Relaxed structures: CoNi3Si8

In CoNi3Si8, one Si atom in 16 was replaced by Al, Zn or Sn. All runs used one cell of 24 atoms, in which the atoms and the lattice relaxed.

Al substituting for Si in CoNi3Si8 (Pm-3m), 1 in 16, relaxed in PBE (VASP):
{"group": "R3m", "cell": {"a": 7.654, "c": 18.761}, "sites": [["Al", "3a", 0, 0, 0.3756], ["Co", "3a", 0, 0, 0.5026], ["Co", "3a", 0, 0, 0.9997], ["Ni", "9b", 0.0004, 0.5002, 0.5], ["Ni", "9b", 0.1696, 0.3393, 0.3327], ["Si", "3a", 0, 0, 0.1237], ["Si", "3a", 0, 0, 0.6241], ["Si", "3a", 0, 0, 0.8761], ["Si", "9b", 0.0013, 0.5006, 0.6257], ["Si", "9b", 0.0047, 0.5023, 0.125], ["Si", "9b", 0.1679, 0.3358, 0.7079], ["Si", "9b", 0.1683, 0.3367, 0.2082]]}

Zn substituting for Si in CoNi3Si8 (Pm-3m), 1 in 16, relaxed in PBE (VASP):
{"group": "R3m", "cell": {"a": 7.652, "c": 18.763}, "sites": [["Co", "3a", 0, 0, 0.5047], ["Co", "3a", 0, 0, 0.9999], ["Ni", "9b", 0.0003, 0.5002, 0.4998], ["Ni", "9b", 0.1714, 0.3429, 0.3322], ["Si", "3a", 0, 0, 0.1236], ["Si", "3a", 0, 0, 0.6244], ["Si", "3a", 0, 0, 0.8761], ["Si", "9b", 0.0003, 0.5001, 0.6259], ["Si", "9b", 0.0066, 0.5033, 0.1248], ["Si", "9b", 0.168, 0.3359, 0.7078], ["Si", "9b", 0.1681, 0.3362, 0.2082], ["Zn", "3a", 0, 0, 0.3753]]}

Sn substituting for Si in CoNi3Si8 (Pm-3m), 1 in 16, relaxed in PBE (VASP):
{"group": "R3m", "cell": {"a": 7.74, "c": 18.952}, "sites": [["Co", "3a", 0, 0, 0.0002], ["Co", "3a", 0, 0, 0.5041], ["Ni", "9b", 0.1673, 0.3346, 0.8335], ["Ni", "9b", 0.1742, 0.3484, 0.3318], ["Si", "3a", 0, 0, 0.124], ["Si", "3a", 0, 0, 0.6233], ["Si", "3a", 0, 0, 0.8759], ["Si", "9b", 0.0097, 0.5049, 0.6238], ["Si", "9b", 0.1681, 0.3361, 0.7082], ["Si", "9b", 0.1686, 0.3372, 0.2081], ["Si", "9b", 0.1687, 0.3373, 0.4607], ["Sn", "3a", 0, 0, 0.3741]]}
